Relaxed structures: Nb2ZrTiO8

In Nb2ZrTiO8, every Ti atom was replaced by Si, Ge or Mo. Each began in the structure of Nb2ZrTiO8, and the atoms and the lattice relaxed within its symmetry.

Nb2ZrTiO8 (Pmm2), spin-polarized, unstable to distortion according to a learned potential, relaxed in PBEsol (VASP):
{"group": "Pmm2", "cell": {"a": 3.505, "b": 3.506, "c": 10.13}, "sites": [["Nb", "1a", 0, 0, 0.5003], ["Nb", "1d", 0.5, 0.5, 0.757], ["O", "1b", 0, 0.5, 0.0921], ["O", "1b", 0, 0.5, 0.3537], ["O", "1b", 0, 0.5, 0.5985], ["O", "1b", 0, 0.5, 0.8443], ["O", "1c", 0.5, 0, 0.1466], ["O", "1c", 0.5, 0, 0.4073], ["O", "1c", 0.5, 0, 0.6546], ["O", "1c", 0.5, 0, 0.9014], ["Ti", "1a", 0, 0, 0.001], ["Zr", "1d", 0.5, 0.5, 0.2432]]}

Nb2ZrSiO8 (Pmm2), held on the lattice of Nb2ZrTiO8, relaxed in PBEsol (VASP):
{"group": "Pmm2", "cell": {"a": 3.505, "b": 3.506, "c": 10.131}, "sites": [["Nb", "1a", 0, 0, 0.5006], ["Nb", "1d", 0.5, 0.5, 0.7589], ["O", "1b", 0, 0.5, 0.0796], ["O", "1b", 0, 0.5, 0.3504], ["O", "1b", 0, 0.5, 0.5952], ["O", "1b", 0, 0.5, 0.8397], ["O", "1c", 0.5, 0, 0.1496], ["O", "1c", 0.5, 0, 0.4083], ["O", "1c", 0.5, 0, 0.6552], ["O", "1c", 0.5, 0, 0.9138], ["Si", "1a", 0, 0, 0.0043], ["Zr", "1d", 0.5, 0.5, 0.2446]]}
